Relaxed structures: Ge2SnSiO8

In Ge2SnSiO8, every Ge atom was replaced by Ti, Zr or Hf. Each began in the structure of Ge2SnSiO8, and the atoms and the lattice relaxed within its symmetry.

Ti2SnSiO8 (Imm2), relaxed in PBEsol (GPAW):
{"group": "Imm2", "cell": {"a": 6.411, "b": 6.427, "c": 5.931}, "sites": [["O", "4c", 0.1827, 0, 0.5184], ["O", "4c", 0.186, 0, 0.9782], ["O", "4d", 0, 0.2902, 0.7399], ["O", "4d", 0, 0.2967, 0.265], ["Si", "2a", 0, 0, 0.748], ["Sn", "2b", 0, 0.5, 0.0024], ["Ti", "2a", 0, 0, 0.2443], ["Ti", "2b", 0, 0.5, 0.5023]]}

Zr2SnSiO8 (Imm2), unstable to distortion according to a learned potential, relaxed in PBEsol (GPAW):
{"group": "Imm2", "cell": {"a": 6.554, "b": 6.657, "c": 6.218}, "sites": [["O", "4c", 0.1818, 0, 0.5309], ["O", "4c", 0.1843, 0, 0.9651], ["O", "4d", 0, 0.2902, 0.7526], ["O", "4d", 0, 0.3011, 0.2483], ["Si", "2a", 0, 0, 0.7535], ["Sn", "2b", 0, 0.5, 0.0028], ["Zr", "2a", 0, 0, 0.2483], ["Zr", "2b", 0, 0.5, 0.5015]]}

Hf2SnSiO8 (Imm2), relaxed in PBEsol (GPAW):
{"group": "Imm2", "cell": {"a": 6.561, "b": 6.662, "c": 6.191}, "sites": [["Hf", "2a", 0, 0, 0.2482], ["Hf", "2b", 0, 0.5, 0.5014], ["O", "4c", 0.1822, 0, 0.5298], ["O", "4c", 0.1843, 0, 0.9668], ["O", "4d", 0, 0.2899, 0.7518], ["O", "4d", 0, 0.3013, 0.2488], ["Si", "2a", 0, 0, 0.7533], ["Sn", "2b", 0, 0.5, 0.0027]]}

Zr2SnSiO8 (Imm2), held on the lattice of Ge2SnSiO8, relaxed in r2SCAN (VASP):
{"group": "Imm2", "cell": {"a": 6.238, "b": 6.356, "c": 5.835}, "sites": [["O", "4c", 0.1969, 0.5, 0.2536], ["O", "4c", 0.2221, 0.5, 0.7454], ["O", "4d", 0, 0.1873, 0.4683], ["O", "4d", 0, 0.1882, 0.0349], ["Si", "2a", 0, 0, 0.2476], ["Sn", "2b", 0, 0.5, 0.5039], ["Zr", "2a", 0, 0, 0.7509], ["Zr", "2b", 0, 0.5, 0.9933]]}

Zr2SnSiO8 (Imm2), held on the lattice of Ge2SnSiO8, relaxed in PBEsol (GPAW):
{"group": "Imm2", "cell": {"a": 6.269, "b": 6.371, "c": 5.855}, "sites": [["O", "4c", 0.1974, 0.5, 0.2524], ["O", "4c", 0.2204, 0.5, 0.7462], ["O", "4d", 0, 0.1873, 0.4704], ["O", "4d", 0, 0.189, 0.0332], ["Si", "2a", 0, 0, 0.2476], ["Sn", "2b", 0, 0.5, 0.5027], ["Zr", "2a", 0, 0, 0.7518], ["Zr", "2b", 0, 0.5, 0.9934]]}
